Relaxed structures: Pt5HgP

In Pt5HgP, one Pt atom in 20 (12-fold site) was replaced by Fe, Ir or Au. All runs used one cell of 28 atoms, in which the atoms and the lattice relaxed.

Pt5HgP (P4/mmm), relaxed in r2SCAN:
{"group": "P4/mmm", "cell": {"a": 3.934, "c": 7.195}, "sites": [["Hg", "1c", 0.5, 0.5, 0], ["P", "1b", 0, 0, 0.5], ["Pt", "1a", 0, 0, 0], ["Pt", "4i", 0, 0.5, 0.3028]]}

Pt5HgP (P4/mmm), relaxed in PBEsol:
{"group": "P4/mmm", "cell": {"a": 3.92, "c": 7.117}, "sites": [["Hg", "1c", 0.5, 0.5, 0], ["P", "1b", 0, 0, 0.5], ["Pt", "1a", 0, 0, 0], ["Pt", "4i", 0, 0.5, 0.3016]]}

Fe substituting for Pt (12-fold site) in Pt5HgP (P4/mmm), 1 in 20, spin-polarized, relaxed in r2SCAN:
{"group": "I4/mmm", "cell": {"a": 7.89, "c": 14.252}, "sites": [["Fe", "2a", 0, 0, 0], ["Hg", "8h", 0.2485, 0.2485, 0.5], ["P", "4d", 0, 0.5, 0.25], ["P", "4e", 0, 0, 0.2477], ["Pt", "2b", 0, 0, 0.5], ["Pt", "4c", 0, 0.5, 0], ["Pt", "16n", 0, 0.2477, 0.1471], ["Pt", "16n", 0, 0.2506, 0.3467]]}

Fe substituting for Pt (12-fold site) in Pt5HgP (P4/mmm), 1 in 20, spin-polarized, relaxed in PBEsol:
{"group": "I4/mmm", "cell": {"a": 7.849, "c": 14.134}, "sites": [["Fe", "2a", 0, 0, 0], ["Hg", "8h", 0.2499, 0.2499, 0], ["P", "4d", 0, 0.5, 0.25], ["P", "4e", 0, 0, 0.2486], ["Pt", "2b", 0, 0, 0.5], ["Pt", "4c", 0, 0.5, 0], ["Pt", "16n", 0, 0.2477, 0.1476], ["Pt", "16n", 0, 0.2506, 0.3479]]}

Ir substituting for Pt (12-fold site) in Pt5HgP (P4/mmm), 1 in 20, relaxed in r2SCAN:
{"group": "I4/mmm", "cell": {"a": 7.86, "c": 14.388}, "sites": [["Hg", "8h", 0.2497, 0.2497, 0.5], ["Ir", "2a", 0, 0, 0], ["P", "4d", 0, 0.5, 0.25], ["P", "4e", 0, 0, 0.2501], ["Pt", "2b", 0, 0, 0.5], ["Pt", "4c", 0, 0.5, 0], ["Pt", "16n", 0, 0.2483, 0.1502], ["Pt", "16n", 0, 0.2506, 0.348]]}

Ir substituting for Pt (12-fold site) in Pt5HgP (P4/mmm), 1 in 20, relaxed in PBEsol:
{"group": "I4/mmm", "cell": {"a": 7.834, "c": 14.234}, "sites": [["Hg", "8h", 0.2497, 0.2497, 0.5], ["Ir", "2a", 0, 0, 0], ["P", "4d", 0, 0.5, 0.25], ["P", "4e", 0, 0, 0.2503], ["Pt", "2b", 0, 0, 0.5], ["Pt", "4c", 0, 0.5, 0], ["Pt", "16n", 0, 0.2482, 0.1498], ["Pt", "16n", 0, 0.2506, 0.3487]]}

Au substituting for Pt (12-fold site) in Pt5HgP (P4/mmm), 1 in 20, relaxed in r2SCAN:
{"group": "I4/mmm", "cell": {"a": 7.893, "c": 14.369}, "sites": [["Au", "2a", 0, 0, 0], ["Hg", "8h", 0.2479, 0.2479, 0.5], ["P", "4d", 0, 0.5, 0.25], ["P", "4e", 0, 0, 0.2496], ["Pt", "2b", 0, 0, 0.5], ["Pt", "4c", 0, 0.5, 0], ["Pt", "16n", 0, 0.2497, 0.3484], ["Pt", "16n", 0, 0.2511, 0.1515]]}

Au substituting for Pt (12-fold site) in Pt5HgP (P4/mmm), 1 in 20, relaxed in PBEsol:
{"group": "I4/mmm", "cell": {"a": 7.861, "c": 14.222}, "sites": [["Au", "2a", 0, 0, 0], ["Hg", "8h", 0.2482, 0.2482, 0.5], ["P", "4d", 0, 0.5, 0.25], ["P", "4e", 0, 0, 0.2495], ["Pt", "2b", 0, 0, 0.5], ["Pt", "4c", 0, 0.5, 0], ["Pt", "16n", 0, 0.2496, 0.349], ["Pt", "16n", 0, 0.2512, 0.1509]]}
